Relaxed structures: CuAlS2

Biaxial strain was applied to CuAlS2 in the (110) plane. Positive strain is tensile. The atoms and the rest of the lattice relaxed, so that the only stress is the imposed one.

CuAlS2 (I-42d), relaxed in r2SCAN (VASP):
{"group": "I-42d", "cell": {"a": 5.293, "c": 10.465}, "sites": [["Al", "4b", 0, 0, 0.5], ["Cu", "4a", 0, 0, 0], ["S", "8d", 0.2427, 0.75, 0.625]]}

CuAlS2 (I-42d), -2% biaxial strain in the (110) plane, relaxed in r2SCAN (VASP):
{"group": "Fdd2", "cell": {"a": 7.336, "b": 7.61, "c": 10.256}, "sites": [["Al", "8a", 0, 0, 0.7487], ["Cu", "8a", 0, 0, 0.2474], ["S", "16b", 0.0027, 0.2538, 0.1269]]}

CuAlS2 (I-42d), -2% biaxial strain in the (110) plane, relaxed in PBEsol (VASP):
{"group": "Fdd2", "cell": {"a": 7.288, "b": 7.568, "c": 10.252}, "sites": [["Al", "8a", 0, 0, 0.7515], ["Cu", "8a", 0, 0, 0.2526], ["S", "16b", 0.0004, 0.2488, 0.873]]}

CuAlS2 (I-42d), -1% biaxial strain in the (110) plane, relaxed in r2SCAN (VASP):
{"group": "Fdd2", "cell": {"a": 7.411, "b": 7.547, "c": 10.361}, "sites": [["Al", "8a", 0, 0, 0.7505], ["Cu", "8a", 0, 0, 0.2514], ["S", "16b", 0.0031, 0.2462, 0.8741]]}

CuAlS2 (I-42d), -1% biaxial strain in the (110) plane, relaxed in PBEsol (VASP):
{"group": "Fdd2", "cell": {"a": 7.362, "b": 7.5, "c": 10.356}, "sites": [["Al", "8a", 0, 0, 0.7507], ["Cu", "8a", 0, 0, 0.2513], ["S", "16b", 0.0007, 0.2489, 0.874]]}

CuAlS2 (I-42d), +1% biaxial strain in the (110) plane, relaxed in r2SCAN (VASP):
{"group": "Fdd2", "cell": {"a": 7.428, "b": 7.561, "c": 10.57}, "sites": [["Al", "8a", 0, 0, 0.5004], ["Cu", "8a", 0, 0, 0.0013], ["S", "16b", 0.0036, 0.2457, 0.6242]]}

CuAlS2 (I-42d), +1% biaxial strain in the (110) plane, relaxed in PBEsol (VASP):
{"group": "Fdd2", "cell": {"a": 7.373, "b": 7.511, "c": 10.566}, "sites": [["Al", "8a", 0, 0, 0.5006], ["Cu", "8a", 0, 0, 0.0012], ["S", "16b", 0.001, 0.2485, 0.6241]]}

CuAlS2 (I-42d), +2% biaxial strain in the (110) plane, relaxed in r2SCAN (VASP):
{"group": "Fdd2", "cell": {"a": 7.374, "b": 7.636, "c": 10.675}, "sites": [["Al", "8a", 0, 0, 0.5009], ["Cu", "8a", 0, 0, 0.0023], ["S", "16b", 0.0035, 0.2451, 0.6234]]}

CuAlS2 (I-42d), +2% biaxial strain in the (110) plane, relaxed in PBEsol (VASP):
{"group": "Fdd2", "cell": {"a": 7.314, "b": 7.585, "c": 10.67}, "sites": [["Al", "8a", 0, 0, 0.5011], ["Cu", "8a", 0, 0, 0.0023], ["S", "16b", 0.0009, 0.2481, 0.6233]]}

CuAlS2 (I-42d), +2% biaxial strain in the (110) plane, other dimensions held, relaxed in r2SCAN (VASP):
{"group": "Fdd2", "cell": {"a": 7.486, "b": 7.636, "c": 10.675}, "sites": [["Al", "8a", 0, 0, 0.5005], ["Cu", "8a", 0, 0, 0.0012], ["S", "16b", 0.0043, 0.2449, 0.6241]]}

CuAlS2 (I-42d), +2% biaxial strain in the (110) plane, other dimensions held, relaxed in PBEsol (VASP):
{"group": "Fdd2", "cell": {"a": 7.436, "b": 7.585, "c": 10.67}, "sites": [["Al", "8a", 0, 0, 0.5006], ["Cu", "8a", 0, 0, 0.0011], ["S", "16b", 0.0015, 0.2479, 0.6241]]}
